Computed properties of Li3SbNi2O6 (C2/c)

Li3SbNi2O6 was derived from Li3SbNi2O6 (C2/m) by rearranging the Ni and Sb atoms into a pattern of space group C2/c.

Method
PBE: plane-wave DFT (VASP), gave the structure
HSEsol: hybrid DFT (VASP), at the PBE geometry
MACE-MPA-0: machine-learned potential, relaxed for itself

Computing times, on virtual CPUs of a shared server
Method | k-points | One run
PBE (VASP) | 4×3×3 | 3.5 min on 8 CPUs
SCAN (VASP) | 4×3×3 | 12 min on 16 CPUs
HSEsol (VASP) | 2×2×2 | 10 min on 16 CPUs
MACE-MPA-0 | n/a | 1.3 s on 1 CPU
One run is the wall time to compute the 24-atom cell from scratch, at fixed geometry with those k-points, plus any analysis of its bands, orbitals and charges, which differs between methods.

Bulk Li3SbNi2O6 (C2/c order) was computed with parallel spins. At its relaxed geometry under PBE, one antiparallel start ends within 15 meV per magnetic atom, so the true order is left open.

Structure
{"space_group": "C2/c (No. 15)", "abc_angstrom": [9.979, 9.077, 5.264], "angles": [90, 97.11, 90], "sites": [["Li", "8f", 0.2834, 0.081, 0.5415], ["Li", "4c", 0.25, 0.25, 0], ["O", "8f", 0.1103, 0.0739, 0.1023], ["O", "8f", 0.1167, 0.4138, 0.1087], ["O", "8f", 0.1202, 0.2394, 0.6222], ["Ni", "4e", 0, 0.2625, 0.25], ["Ni", "4e", 0, 0.5749, 0.25], ["Sb", "4e", 0, 0.0931, 0.75]]}

Stability
At 0 K, MACE-MPA-0 finds no imaginary vibration in a supercell of 48 atoms. In PBE another ordering, of space group C2/m, lies 86 meV/atom lower.

Properties
Band gap (eV): PBE gives 0.52, HSEsol gives 2.48
Formation energy (eV/atom): PBE gives −1.409
Spin moment per atom (μB): PBE gives 0.33, HSEsol gives 0.33
Volume per atom (Å³): PBE gives 9.86, MACE-MPA-0 gives 9.98

In PBE the valence edge is mainly Ni d.

Experiment
A sample of this composition has been made, with a cell that fits C2/m (Zvereva et al., 2012).